Relaxed structures from a DFT study of Si on P's site in InP (F-43m)

They can include metastable forms, forms that only their symmetry keeps from distorting, and reference structures, such as a clean host or a free molecule. Many lattices were held, and may come from another functional.

A supercell with the defect (32 In, 31 P and 1 Si atoms, charge -1), relaxed in r2SCAN:
64
Lattice="0 11.8937 0 -11.8937 0 0 0 0 11.8937" pbc="T T T"
In -11.878 0.016 0.018
In -5.959 0 0.002
In -8.938 2.956 0.017
In -2.963 2.972 0.002
In 0 5.934 0.002
In -5.943 5.951 0.003
In -8.922 8.931 0.002
In -2.979 8.915 0.003
Si -10.405 1.488 1.486
P -4.459 1.488 1.486
P -7.42 4.474 1.474
P -1.498 4.473 1.497
P -10.406 7.435 1.486
P -4.459 7.435 1.485
P -7.42 10.395 1.497
P -1.498 10.396 1.474
In -8.937 0.015 2.958
In -2.963 0 2.974
In -11.878 2.956 2.958
In -5.959 2.972 2.974
In -8.922 5.934 2.974
In -2.979 5.951 2.973
In -5.943 8.914 2.972
In 0 8.931 2.974
P -7.42 1.476 4.471
P -1.498 1.499 4.472
P -10.418 4.474 4.472
P -4.461 4.461 4.459
P -7.433 7.433 4.459
P -1.486 7.436 4.459
P -10.395 10.396 4.472
P -4.458 10.408 4.459
In 0 0 5.937
In -8.922 2.971 5.936
In -5.95 5.944 5.946
In -2.972 8.921 5.946
In -5.943 0.001 5.953
In -2.98 2.971 5.953
In 0.001 5.951 5.953
In -8.923 8.914 5.953
P -10.406 1.488 7.433
P -4.459 1.488 7.433
P -7.433 4.461 7.431
P -1.486 4.461 7.434
P -10.406 7.435 7.432
P -4.459 7.435 7.433
P -7.433 10.408 7.434
P -1.486 10.408 7.431
In -8.922 0 8.933
In -2.979 0.001 8.916
In -5.943 2.97 8.916
In 0 2.972 8.933
In -2.972 5.944 8.924
In -8.923 5.951 8.916
In -5.95 8.922 8.924
In 0.001 8.914 8.916
P -7.42 1.499 10.393
P -1.498 1.476 10.394
P -10.395 4.474 10.393
P -4.458 4.461 10.406
P -7.433 7.436 10.406
P -1.485 7.433 10.406
P -10.418 10.396 10.394
P -4.46 10.408 10.406

A supercell with the defect (108 In, 107 P and 1 Si atoms, charge -1), relaxed in r2SCAN:
216
Lattice="0 17.8406 0 -17.8406 0 0 0 0 17.8406" pbc="T T T"
In -17.825 0.016 0.013
In -11.912 0 0.001
In -5.941 0.002 0.002
In -14.883 2.958 0.016
In -8.927 2.971 0.003
In -2.955 2.973 0
In -5.947 5.945 -0.001
In 0 5.928 0.001
In -11.885 5.955 0.005
In -14.87 8.914 0.002
In -8.917 8.924 -0.001
In -2.972 8.92 -0.001
In -17.838 11.9 0.002
In -11.896 11.894 -0.001
In -5.95 11.89 -0.001
In -14.867 14.885 0
In -8.921 14.869 -0.001
In -2.982 14.859 0.004
Si -16.355 1.486 1.488
P -10.415 1.486 1.487
P -4.453 1.487 1.487
P -13.366 4.475 1.474
P -7.434 4.459 1.487
P -1.503 4.476 1.501
P -16.354 7.426 1.487
P -10.398 7.443 1.489
P -4.471 7.444 1.485
P -13.382 10.407 1.487
P -7.433 10.407 1.487
P -1.485 10.407 1.486
P -16.354 13.388 1.486
P -10.397 13.37 1.485
P -4.469 13.371 1.488
P -13.364 16.337 1.501
P -1.501 16.34 1.472
P -7.433 16.356 1.486
In -14.88 0.016 2.958
In -8.926 0.002 2.971
In -2.954 0.001 2.972
In -17.825 2.961 2.958
In -11.912 2.973 2.974
In -5.941 2.972 2.971
In -14.868 5.929 2.974
In -8.921 5.945 2.975
In -2.983 5.957 2.97
In -17.838 8.915 2.971
In -11.896 8.919 2.975
In -5.951 8.924 2.975
In -14.869 11.9 2.971
In -8.916 11.89 2.975
In -2.971 11.896 2.974
In -11.884 14.857 2.97
In -5.945 14.87 2.974
In 0.001 14.887 2.972
P -13.364 1.473 4.477
P -7.433 1.487 4.459
P -1.501 1.502 4.474
P -16.368 4.476 4.477
P -10.408 4.458 4.458
P -4.462 4.463 4.463
P -13.383 7.432 4.458
P -7.434 7.435 4.462
P -1.489 7.436 4.463
P -16.354 10.407 4.459
P -10.406 10.406 4.462
P -4.46 10.409 4.461
P -13.377 13.378 4.463
P -7.432 13.38 4.461
P -1.484 13.383 4.457
P -16.339 16.34 4.474
P -10.404 16.351 4.463
P -4.458 16.357 4.457
In -5.945 -0.001 5.944
In 0.001 0.001 5.927
In -14.868 2.973 5.929
In -8.921 2.974 5.945
In -11.897 5.944 5.944
In -5.948 5.947 5.947
In -14.866 8.92 5.945
In -8.922 8.919 5.948
In -2.973 8.922 5.947
In -11.894 11.893 5.947
In -5.945 11.895 5.947
In -0.001 11.895 5.944
In -8.919 14.868 5.947
In -2.971 14.87 5.944
In -11.884 0.004 5.957
In -2.982 2.969 5.955
In -17.837 5.957 5.957
In -14.871 14.859 5.955
P -16.354 1.487 7.426
P -10.397 1.488 7.444
P -4.47 1.486 7.443
P -13.383 4.458 7.433
P -7.434 4.462 7.435
P -1.489 4.463 7.436
P -16.352 7.444 7.444
P -10.408 7.432 7.433
P -4.461 7.435 7.434
P -13.379 10.406 7.435
P -7.433 10.407 7.434
P -1.488 10.409 7.434
P -16.355 13.371 7.443
P -10.406 13.38 7.434
P -4.459 13.382 7.432
P -13.377 16.351 7.436
P -7.432 16.353 7.434
P -1.484 16.357 7.431
In -14.869 0.002 8.914
In -2.971 -0.001 8.919
In -17.839 2.972 8.914
In -11.896 2.974 8.92
In -5.95 2.975 8.924
In -14.866 5.945 8.92
In -8.922 5.947 8.92
In -2.973 5.947 8.921
In -11.893 8.919 8.92
In -5.947 8.92 8.92
In -0.002 8.924 8.924
In -14.866 11.89 8.924
In -8.92 11.894 8.92
In -2.974 11.895 8.919
In -11.894 14.867 8.921
In -5.945 14.867 8.919
In -0.001 14.87 8.919
In -8.916 17.839 8.924
P -13.382 1.487 10.407
P -7.434 1.487 10.407
P -1.485 1.487 10.407
P -16.354 4.459 10.407
P -10.407 4.461 10.407
P -4.461 4.462 10.408
P -13.379 7.434 10.407
P -7.434 7.434 10.407
P -1.488 7.435 10.408
P -16.354 10.407 10.407
P -10.407 10.407 10.407
P -4.46 10.407 10.407
P -13.379 13.38 10.408
P -7.433 13.38 10.407
P -1.488 13.38 10.405
P -16.354 16.355 10.407
P -10.406 16.352 10.408
P -4.46 16.353 10.405
In -17.838 0.002 11.899
In -11.896 -0.001 11.895
In -14.87 2.971 11.9
In -8.917 2.974 11.89
In -2.972 2.974 11.894
In -11.895 5.946 11.894
In -5.946 5.947 11.895
In -0.001 5.945 11.895
In -14.866 8.924 11.89
In -8.921 8.92 11.895
In -2.974 8.919 11.895
In -11.893 11.894 11.895
In -5.947 11.894 11.894
In -0.002 11.89 11.89
In -14.866 14.869 11.894
In -8.921 14.866 11.895
In -2.973 14.868 11.892
In -5.951 17.839 11.89
P -16.354 1.486 13.388
P -10.398 1.485 13.371
P -4.471 1.488 13.37
P -13.378 4.462 13.379
P -7.433 4.461 13.38
P -1.485 4.458 13.382
P -16.356 7.443 13.371
P -10.407 7.434 13.38
P -4.459 7.432 13.382
P -13.379 10.407 13.38
P -7.434 10.407 13.38
P -1.488 10.406 13.38
P -16.352 13.37 13.37
P -10.408 13.381 13.382
P -4.461 13.38 13.379
P -13.383 16.356 13.382
P -7.434 16.352 13.38
P -1.489 16.351 13.378
In -14.868 0 14.886
In -8.921 -0.001 14.869
In -2.983 0.004 14.857
In -11.885 2.968 14.859
In -5.947 2.974 14.869
In -0.001 2.973 14.886
In -8.92 5.946 14.868
In -2.971 5.944 14.87
In -14.872 5.955 14.859
In -11.895 8.92 14.868
In -5.946 8.919 14.867
In -0.001 8.919 14.869
In -14.866 11.894 14.869
In -8.922 11.894 14.867
In -2.973 11.893 14.867
In -17.837 14.857 14.857
In -11.897 14.87 14.87
In -5.948 14.867 14.867
P -13.366 1.5 16.339
P -1.503 1.473 16.338
P -16.341 4.475 16.339
P -16.368 16.337 16.338
P -7.434 1.487 16.355
P -10.406 4.462 16.352
P -4.459 4.458 16.356
P -13.378 7.435 16.352
P -7.433 7.434 16.353
P -1.485 7.432 16.356
P -16.354 10.407 16.355
P -10.406 10.407 16.353
P -4.461 10.406 16.352
P -13.383 13.381 16.356
P -7.434 13.38 16.352
P -1.489 13.378 16.351
P -10.408 16.356 16.356
P -4.462 16.351 16.351

A supercell with the defect (32 In, 31 P and 1 Si atoms, charge -1), relaxed in HSE06 with r2SCAN's correction to the forces for the k-mesh:
64
Lattice="0 11.8446 0 -11.8446 0 0 0 0 11.8446" pbc="T T T"
In -11.83 0.015 0.016
In -5.933 0 0.001
In -8.9 2.945 0.016
In -2.951 2.96 0.001
In -5.918 5.926 0.004
In 0 5.911 0.001
In -8.885 8.894 0.001
In -2.967 8.878 0.003
Si -10.363 1.481 1.48
P -4.44 1.481 1.48
P -7.39 4.455 1.469
P -1.492 4.456 1.49
P -10.363 7.404 1.48
P -4.441 7.404 1.48
P -7.389 10.353 1.49
P -1.492 10.352 1.469
In -8.899 0.014 2.947
In -11.83 2.945 2.947
In -2.951 -0.001 2.962
In -5.933 2.96 2.961
In -8.885 5.911 2.961
In -2.967 5.926 2.96
In -5.919 8.878 2.96
In -0.001 8.894 2.962
P -4.442 4.443 4.441
P -7.402 7.403 4.441
P -1.48 7.405 4.441
P -4.44 10.365 4.441
P -7.389 1.471 4.453
P -1.492 1.492 4.454
P -10.374 4.456 4.453
P -10.353 10.352 4.454
In -5.919 0.002 5.928
In -0.001 0 5.913
In -8.885 2.96 5.912
In -2.967 2.958 5.928
In -11.843 5.926 5.928
In -5.925 5.919 5.922
In -8.887 8.878 5.928
In -2.96 8.885 5.921
P -10.363 1.481 7.402
P -4.441 1.481 7.402
P -7.402 4.442 7.401
P -1.48 4.443 7.403
P -10.364 7.404 7.402
P -4.441 7.404 7.402
P -7.402 10.365 7.403
P -1.48 10.365 7.401
In -8.885 0 8.894
In -2.967 0.002 8.88
In -5.918 2.958 8.88
In 0 2.96 8.894
In -8.887 5.926 8.88
In -2.961 5.919 8.887
In -11.843 8.878 8.88
In -5.925 8.884 8.887
P -7.389 1.492 10.35
P -1.492 1.471 10.35
P -4.44 4.442 10.364
P -10.353 4.455 10.351
P -7.402 7.404 10.363
P -1.48 7.403 10.363
P -10.374 10.353 10.35
P -4.442 10.365 10.363

A supercell with the defect (32 In, 31 P and 1 Si atoms, charge -1), relaxed in PBEsol with r2SCAN's correction to the forces for the k-mesh:
64
Lattice="0 11.8636 0 -11.8636 0 0 0 0 11.8636" pbc="T T T"
In -11.849 0.015 0.015
In -5.944 -0.001 0.001
In -8.915 2.949 0.017
In -2.955 2.964 0.002
In -5.929 5.935 0.003
In 0 5.92 0.001
In -8.9 8.909 0.002
In -2.972 8.891 0.004
Si -10.381 1.483 1.484
P -4.448 1.484 1.482
P -7.403 4.46 1.47
P -1.494 4.462 1.494
P -10.38 7.416 1.482
P -4.448 7.415 1.482
P -7.402 10.37 1.494
P -1.493 10.371 1.469
In -8.911 0.014 2.952
In -2.954 0 2.966
In -11.85 2.952 2.952
In -5.944 2.964 2.966
In -8.899 5.92 2.966
In -2.972 5.936 2.965
In -5.927 8.892 2.965
In 0.001 8.91 2.966
P -4.449 4.449 4.447
P -7.414 7.415 4.448
P -1.481 7.418 4.447
P -4.446 10.383 4.447
P -7.402 1.472 4.459
P -1.493 1.497 4.459
P -10.392 4.462 4.459
P -10.366 10.371 4.459
In -5.927 0.001 5.938
In 0.001 0.001 5.92
In -8.899 2.964 5.921
In -2.973 2.962 5.939
In -5.935 5.928 5.931
In 0.001 5.937 5.938
In -8.901 8.891 5.939
In -2.965 8.898 5.931
P -10.379 1.484 7.414
P -4.449 1.484 7.415
P -7.415 4.449 7.413
P -1.482 4.449 7.415
P -10.38 7.415 7.415
P -4.448 7.415 7.414
P -7.414 10.382 7.415
P -1.481 10.383 7.411
In -8.899 0 8.91
In -2.972 0.001 8.893
In -5.929 2.962 8.895
In -0.001 2.965 8.91
In -8.901 5.935 8.894
In -2.965 5.929 8.901
In -5.935 8.899 8.901
In 0.001 8.892 8.893
P -7.403 1.496 10.369
P -1.493 1.472 10.368
P -4.447 4.449 10.38
P -10.368 4.46 10.369
P -7.415 7.417 10.38
P -1.482 7.415 10.38
P -10.392 10.37 10.368
P -4.449 10.382 10.38
